Co2SbAsTe2 (P21)

Co2SbAsTe2 was derived from CoAsS (Pca21) by replacing 50% of the As by Sb in an ordered pattern, then replacing S by Te.

Method
The geometry is from HSE06 (our DFT code, 420 eV cutoff) under symmetry constraints. Single-point runs followed with PBEsol+U (VASP; U = 4 eV on Co d). Values from r2SCAN (our DFT code) follow a separate relaxation.

Computing times, on virtual CPUs of a shared AMD EPYC server
Method | k-points | One run
HSE06 (our DFT code) | 3×3×3 | 96 s on 2 CPUs
r2SCAN (our DFT code) | 4×4×4 | 2 min on 1 CPU
PBEsol+U (VASP) | 4×4×4 | not given
r2SCAN+rVV10 (our DFT code) | 4×4×4 | 80 s on 1 CPU
TASK (GPAW) | 4×4×4 | not given
SOGGA11-X (VASP) | 2×2×2 | not given
One run is the wall time to compute the 12-atom cell from scratch, at fixed geometry with those k-points, plus any analysis of its bands, orbitals and charges, which differs between methods. Semilocal runs correct the energies, forces and stresses of HSE06 (our DFT code) for a coarse k-mesh, and a single run's time leaves them out.

The properties listed below are for a state with no moment on Co. Spin-orbit coupling is left out of the properties listed below, though the crystal holds Sb and Te. The HSE06 k-mesh is coarse, which can put its gap about 0.05 eV off.

Structure
data_Co2SbAsTe2
_symmetry_space_group_name_H-M 'P21'
_symmetry_Int_Tables_number 4
_cell_length_a 6.094
_cell_length_b 6.098
_cell_length_c 6.117
_cell_angle_alpha 90
_cell_angle_beta 90.58
_cell_angle_gamma 90
loop_
_atom_site_label
_atom_site_fract_x
_atom_site_fract_y
_atom_site_fract_z
Te1 0.1246 0.3714 0.8765
Te2 0.6221 0.3745 0.1335
Co1 0.0105 0.5014 0.2513
Co2 0.4985 0.4902 0.7378
Sb1 0.135 0.1313 0.3885
As1 0.628 0.1246 0.6209

Properties
Property | HSE06 | r2SCAN | PBEsol+U
Band gap (eV) | 0.86 | 0.44 | 0.26
Formation energy (eV/atom) | −0.203 | −0.155 | n/a
Volume per atom (Å³) | 18.94 | 19.18 | n/a

In HSE06 the gap is indirect. SOGGA11-X typically makes a semiconductor's gap 1.6 eV too wide. The hybrid SOGGA11-X in the program VASP disagrees on the band gap, giving 2.57 eV.

Stability
At 0 K, HSE06 finds no imaginary vibration at the zone centre.